Trigonal RuMoSi4C6 from first principles

This crystal was derived from WMoSi4C6 (P3m1; itself made from SiC by substitution) by replacing W by Cr, then replacing Cr by Ru.

Method
Our DFT code relaxed the cell in r2SCAN, with our DFT code's soft PAW datasets, plane waves to 500 eV, Gaussian smearing of 0.1 eV. A copy was also relaxed with the hybrid HSE06 (our DFT code) and PBEsol (our DFT code).

Computing times, on virtual CPUs of a shared AMD EPYC server
Method | k-points | One run
r2SCAN (our DFT code) | 11×11×2 | 55 s on 1 CPU
PBEsol (our DFT code) | 11×11×2 | 23 s on 1 CPU
TPSS (Quantum ESPRESSO) | 11×11×2 | not given
r2SCAN+SOC (VASP) | 11×11×2 | not given
OFR2 (VASP) | 11×11×2 | not given
HISS (our DFT code) | 10×10×2 | 2 min on 2 CPUs
HSE06 (our DFT code) | 10×10×2 | 1.9 min on 2 CPUs
One run is the wall time to compute the 12-atom cell from scratch, at fixed geometry with those k-points, plus any analysis of its bands, orbitals and charges, which differs between methods.

The formation energy's elemental references include diamond-cubic C. HSE06 tends to make a metal's bands too wide and its moments too large, so a GGA is often nearer to measurement. The density of states is a broadened average over interpolated bands, and can be 20% or more from the value at the Fermi level itself.

Structure
data_RuMoSi4C6
_symmetry_space_group_name_H-M 'P3m1'
_symmetry_Int_Tables_number 156
_cell_length_a 3.099
_cell_length_b 3.099
_cell_length_c 15.94
_cell_angle_alpha 90
_cell_angle_beta 90
_cell_angle_gamma 120
loop_
_atom_site_label
_atom_site_fract_x
_atom_site_fract_y
_atom_site_fract_z
C1 0.3333 0.6667 0.8779
C2 0.3333 0.6667 0.3718
C3 0.6667 0.3333 0.721
C4 0 0 0.2141
C5 0 0 0.5295
C6 0.6667 0.3333 0.0342
Si1 0.6667 0.3333 0.8411
Si2 0 0 0.3352
Si3 0.3333 0.6667 0.4933
Si4 0.3333 0.6667 0.9995
Mo1 0 0 0.6631
Ru1 0.6667 0.3333 0.1654

Stability
At 0 K, r2SCAN finds no imaginary vibration at the zone centre. In r2SCAN it is unstable against its elements.

Properties
Method | Formation energy (eV/atom) | Volume per atom (Å³) | Bulk modulus (GPa) | Density of states within 0.4 eV of E_F (states/eV per atom)
r2SCAN | 0.053 | 11.05 | n/a | 0.25
HSE06 | 0.129 | 10.94 | 233 | 0.15
PBEsol | 0.129 | 10.95 | 221 | 0.30

It has no band gap in r2SCAN, and the states at the Fermi level are mainly Mo d and Ru d. It has none in HISS or HSE06 either.